Relaxed structures: Bi2Sb4Se6Te3

In a sheet of Bi2Sb4Se6Te3, every Sb atom was replaced by Ga or As. Each began in the structure of Bi2Sb4Se6Te3, and the atoms and the in-plane lattice relaxed within its symmetry.

A sheet of Bi2Sb4Se6Te3, relaxed in PBE (VASP):
15
Lattice="11.0956 -0.001 0 -0.7907 4.1146 0 0 0 20.2553" pbc="T T F"
Se 0.905 2.307 6.532
Se 7.815 3.635 6.471
Se 4.744 0.912 6.559
Sb 2.41 0.463 8.045
Bi 9.491 1.824 7.989
Sb 5.543 3.199 8.038
Te 0 0 10.128
Te 7.118 1.368 10.105
Te 3.186 2.746 10.151
Sb 4.762 0.915 12.217
Sb 7.895 3.651 12.21
Bi 0.814 2.29 12.267
Se 9.4 1.806 13.723
Se 5.561 3.202 13.696
Se 2.49 0.479 13.784

A sheet of Bi2Sb4Se6Te3, relaxed in RPBE (SIESTA):
15
Lattice="11.3196 -0.0017 0 -0.8069 4.1989 0 0 0 20.2553" pbc="T T F"
Se 7.986 3.712 6.423
Se 4.842 0.93 6.499
Se 0.912 2.352 6.472
Sb 2.456 0.472 8.013
Bi 9.685 1.861 7.97
Sb 5.658 3.264 8.013
Te 0 0 10.128
Te 7.267 1.396 10.101
Te 3.246 2.801 10.154
Sb 4.855 0.933 12.243
Sb 8.056 3.725 12.242
Bi 0.827 2.336 12.285
Se 2.526 0.486 13.832
Se 9.601 1.845 13.783
Se 5.671 3.267 13.757

A sheet of Bi2Ga4Se6Te3, unstable to distortion according to a learned potential, relaxed in PBE (VASP):
15
Lattice="10.8134 0.0971 0 -0.7343 3.8208 0 0 0 20.1013" pbc="T T F"
Se 7.484 3.419 6.282
Se 1.156 2.203 6.731
Se 4.603 0.885 6.926
Bi 9.209 1.77 7.837
Ga 5.556 3.049 7.869
Ga 2.347 0.451 8.079
Te 6.911 1.328 9.852
Te 0 0 10.051
Te 3.168 2.59 10.249
Ga 7.732 3.467 12.022
Ga 4.523 0.869 12.232
Bi 0.87 2.148 12.264
Se 5.476 3.033 13.175
Se 8.923 1.715 13.37
Se 2.595 0.499 13.819

A sheet of Bi2Ga4Se6Te3, unstable to distortion according to a learned potential, relaxed in RPBE (SIESTA):
15
Lattice="11.0483 0.0894 0 -0.7538 3.9227 0 0 0 20.1013" pbc="T T F"
Se 7.664 3.506 6.245
Se 1.157 2.256 6.654
Se 4.713 0.906 6.861
Bi 9.404 1.807 7.833
Ga 5.683 3.126 7.844
Ga 2.401 0.461 7.989
Te 7.06 1.357 9.838
Te 0 0 10.051
Te 3.234 2.655 10.264
Ga 7.893 3.551 12.112
Ga 4.612 0.886 12.257
Bi 0.891 2.205 12.269
Se 5.582 3.106 13.24
Se 9.137 1.756 13.447
Se 2.631 0.506 13.856

A sheet of Bi2As4Se6Te3, unstable to distortion according to a learned potential, relaxed in PBE (VASP):
15
Lattice="10.7268 0.0133 0 -0.7591 3.9503 0 0 0 20.0361" pbc="T T F"
Se 7.317 3.454 6.41
Se 1.091 2.258 6.604
Se 4.563 0.877 6.704
Bi 9.14 1.756 7.895
As 5.349 3.076 8.044
As 2.401 0.461 8.052
Te 0 0 10.018
Te 6.84 1.314 9.971
Te 3.128 2.649 10.065
As 4.619 0.888 11.992
As 7.567 3.502 11.984
Bi 0.828 2.207 12.141
Se 5.404 3.087 13.332
Se 8.877 1.706 13.432
Se 2.651 0.509 13.626

A sheet of Bi2As4Se6Te3, unstable to distortion according to a learned potential, relaxed in RPBE (SIESTA):
15
Lattice="10.9834 0.01 0 -0.7786 4.0517 0 0 0 20.0361" pbc="T T F"
Se 7.536 3.549 6.367
Se 1.098 2.312 6.528
Se 4.682 0.9 6.615
Bi 9.358 1.798 7.898
As 2.464 0.473 7.978
As 5.493 3.156 8
Te 0 0 10.018
Te 7.003 1.346 9.951
Te 3.202 2.716 10.085
As 4.712 0.905 12.036
Bi 0.847 2.263 12.138
As 7.741 3.588 12.058
Se 5.523 3.162 13.421
Se 9.107 1.75 13.508
Se 2.669 0.513 13.669

A sheet of Bi2Ga4Se6Te3, held on the lattice of Bi2Sb4Se6Te3, relaxed in PBE (VASP):
15
Lattice="11.0974 0.0007 0 -0.7902 4.1119 0 0 0 20.2553" pbc="T T F"
Se 7.596 3.592 6.608
Se 1.103 2.344 6.814
Se 4.747 0.912 7.137
Ga 2.429 0.467 7.878
Bi 9.362 1.799 8.065
Ga 5.677 3.223 8.208
Te 7.056 1.356 9.984
Te 0 0 10.128
Te 3.251 2.757 10.272
Ga 4.63 0.89 12.047
Bi 0.945 2.314 12.191
Ga 7.878 3.646 12.377
Se 5.561 3.2 13.118
Se 9.204 1.769 13.441
Se 2.711 0.521 13.648
